Relaxed structures: Mg2ZnSSe2

In Mg2ZnSSe2, every Mg atom was replaced by Be or Ca. Each began in the structure of Mg2ZnSSe2, and the atoms and the lattice relaxed within its symmetry.

Be2ZnSSe2 (Cmc21), relaxed in mBEEF (VASP):
{"group": "Cmc2_1", "cell": {"a": 10.993, "b": 6.418, "c": 6.082}, "sites": [["Be", "8b", 0.164, 0.1658, 0.9958], ["S", "4a", 0, 0.3066, 0.0937], ["Se", "8b", 0.1768, 0.1584, 0.6273], ["Zn", "4a", 0, 0.3481, 0.4783]]}

Ca2ZnSSe2 (Cmc21), relaxed in PBEsol (our DFT code):
{"group": "Cmc2_1", "cell": {"a": 13.917, "b": 7.841, "c": 5.916}, "sites": [["Ca", "8b", 0.1584, 0.1793, 0.9383], ["S", "4a", 0, 0.3708, 0.9126], ["Se", "8b", 0.1494, 0.1866, 0.435], ["Zn", "4a", 0, 0.3489, 0.5227]]}
